Relaxed structures: ZrWMo2N4

Biaxial strain was applied to ZrWMo2N4 in the (010) plane. Positive strain is tensile. Indices refer to the conventional cell of the ordered crystal (P2/m). The atoms and the rest of the lattice relaxed, so that the only stress is the imposed one.

ZrWMo2N4 (P2/m), unstable to distortion according to a learned potential, relaxed in PBEsol (VASP):
{"group": "P2/m", "cell": {"a": 4.975, "b": 2.895, "c": 5.743, "beta": 90.02}, "sites": [["Mo", "1c", 0, 0, 0.5], ["Mo", "1e", 0.5, 0.5, 0], ["N", "2m", 0.3272, 0, 0.2402], ["N", "2n", 0.1575, 0.5, 0.757], ["W", "1a", 0, 0, 0], ["Zr", "1h", 0.5, 0.5, 0.5]]}

ZrWMo2N4 (P2/m), unstable to distortion according to a learned potential, relaxed in PBE (SIESTA):
{"group": "P2/m", "cell": {"a": 5.025, "b": 2.931, "c": 5.792, "beta": 90.06}, "sites": [["Mo", "1c", 0, 0, 0.5], ["Mo", "1e", 0.5, 0.5, 0], ["N", "2m", 0.3276, 0, 0.2402], ["N", "2n", 0.1573, 0.5, 0.7576], ["W", "1a", 0, 0, 0], ["Zr", "1h", 0.5, 0.5, 0.5]]}

ZrWMo2N4 (P2/m), -2% biaxial strain in the (010) plane, relaxed in PBEsol (VASP):
{"group": "P2/m", "cell": {"a": 4.876, "b": 2.948, "c": 5.628, "beta": 90.02}, "sites": [["Mo", "1c", 0, 0, 0.5], ["Mo", "1e", 0.5, 0.5, 0], ["N", "2m", 0.3326, 0, 0.2408], ["N", "2n", 0.1521, 0.5, 0.7567], ["W", "1a", 0, 0, 0], ["Zr", "1h", 0.5, 0.5, 0.5]]}

ZrWMo2N4 (P2/m), -2% biaxial strain in the (010) plane, relaxed in PBE (SIESTA):
{"group": "P2/m", "cell": {"a": 4.925, "b": 2.982, "c": 5.676, "beta": 90.07}, "sites": [["Mo", "1c", 0, 0, 0.5], ["Mo", "1e", 0.5, 0.5, 0], ["N", "2m", 0.3329, 0, 0.2409], ["N", "2n", 0.1523, 0.5, 0.7573], ["W", "1a", 0, 0, 0], ["Zr", "1h", 0.5, 0.5, 0.5]]}

ZrWMo2N4 (P2/m), -1% biaxial strain in the (010) plane, relaxed in PBEsol (VASP):
{"group": "P2/m", "cell": {"a": 4.926, "b": 2.92, "c": 5.685, "beta": 90.02}, "sites": [["Mo", "1c", 0, 0, 0.5], ["Mo", "1e", 0.5, 0.5, 0], ["N", "2m", 0.3297, 0, 0.2406], ["N", "2n", 0.155, 0.5, 0.7569], ["W", "1a", 0, 0, 0], ["Zr", "1h", 0.5, 0.5, 0.5]]}

ZrWMo2N4 (P2/m), -1% biaxial strain in the (010) plane, relaxed in PBE (SIESTA):
{"group": "P2/m", "cell": {"a": 4.975, "b": 2.955, "c": 5.734, "beta": 90.07}, "sites": [["Mo", "1c", 0, 0, 0.5], ["Mo", "1e", 0.5, 0.5, 0], ["N", "2m", 0.3301, 0, 0.2406], ["N", "2n", 0.1549, 0.5, 0.7574], ["W", "1a", 0, 0, 0], ["Zr", "1h", 0.5, 0.5, 0.5]]}

ZrWMo2N4 (P2/m), +1% biaxial strain in the (010) plane, relaxed in PBEsol (VASP):
{"group": "P2/m", "cell": {"a": 5.025, "b": 2.874, "c": 5.8, "beta": 90.02}, "sites": [["Mo", "1c", 0, 0, 0.5], ["Mo", "1e", 0.5, 0.5, 0], ["N", "2m", 0.325, 0, 0.2398], ["N", "2n", 0.1596, 0.5, 0.7572], ["W", "1a", 0, 0, 0], ["Zr", "1h", 0.5, 0.5, 0.5]]}

ZrWMo2N4 (P2/m), +1% biaxial strain in the (010) plane, relaxed in PBE (SIESTA):
{"group": "P2/m", "cell": {"a": 5.076, "b": 2.908, "c": 5.85, "beta": 90.07}, "sites": [["Mo", "1c", 0, 0, 0.5], ["Mo", "1e", 0.5, 0.5, 0], ["N", "2m", 0.3252, 0, 0.2398], ["N", "2n", 0.1594, 0.5, 0.7578], ["W", "1a", 0, 0, 0], ["Zr", "1h", 0.5, 0.5, 0.5]]}

ZrWMo2N4 (P2/m), +2% biaxial strain in the (010) plane, relaxed in PBEsol (VASP):
{"group": "P2/m", "cell": {"a": 5.075, "b": 2.853, "c": 5.858, "beta": 90.02}, "sites": [["Mo", "1c", 0, 0, 0.5], ["Mo", "1e", 0.5, 0.5, 0], ["N", "2m", 0.3228, 0, 0.2392], ["N", "2n", 0.1615, 0.5, 0.7573], ["W", "1a", 0, 0, 0], ["Zr", "1h", 0.5, 0.5, 0.5]]}

ZrWMo2N4 (P2/m), +2% biaxial strain in the (010) plane, relaxed in r2SCAN (VASP):
{"group": "P2/m", "cell": {"a": 5.097, "b": 2.876, "c": 5.886, "beta": 90.13}, "sites": [["Mo", "1c", 0, 0, 0.5], ["Mo", "1e", 0.5, 0.5, 0], ["N", "2m", 0.3242, 0, 0.2391], ["N", "2n", 0.1611, 0.5, 0.7585], ["W", "1a", 0, 0, 0], ["Zr", "1h", 0.5, 0.5, 0.5]]}

ZrWMo2N4 (P2/m), +2% biaxial strain in the (010) plane, relaxed in PBE (SIESTA):
{"group": "P2/m", "cell": {"a": 5.126, "b": 2.887, "c": 5.908, "beta": 90.07}, "sites": [["Mo", "1c", 0, 0, 0.5], ["Mo", "1e", 0.5, 0.5, 0], ["N", "2m", 0.3229, 0, 0.2392], ["N", "2n", 0.1614, 0.5, 0.758], ["W", "1a", 0, 0, 0], ["Zr", "1h", 0.5, 0.5, 0.5]]}

ZrWMo2N4 (P2/m), +2% biaxial strain in the (010) plane, other dimensions held, relaxed in PBEsol (VASP):
{"group": "P2/m", "cell": {"a": 5.075, "b": 2.896, "c": 5.858, "beta": 90.02}, "sites": [["Mo", "1c", 0, 0, 0.5], ["Mo", "1e", 0.5, 0.5, 0], ["N", "2m", 0.3247, 0, 0.2393], ["N", "2n", 0.1596, 0.5, 0.7578], ["W", "1a", 0, 0, 0], ["Zr", "1h", 0.5, 0.5, 0.5]]}

ZrWMo2N4 (P2/m), +2% biaxial strain in the (010) plane, other dimensions held, relaxed in PBE (SIESTA):
{"group": "P2/m", "cell": {"a": 5.126, "b": 2.931, "c": 5.908, "beta": 90.07}, "sites": [["Mo", "1c", 0, 0, 0.5], ["Mo", "1e", 0.5, 0.5, 0], ["N", "2m", 0.3249, 0, 0.2392], ["N", "2n", 0.1595, 0.5, 0.7585], ["W", "1a", 0, 0, 0], ["Zr", "1h", 0.5, 0.5, 0.5]]}
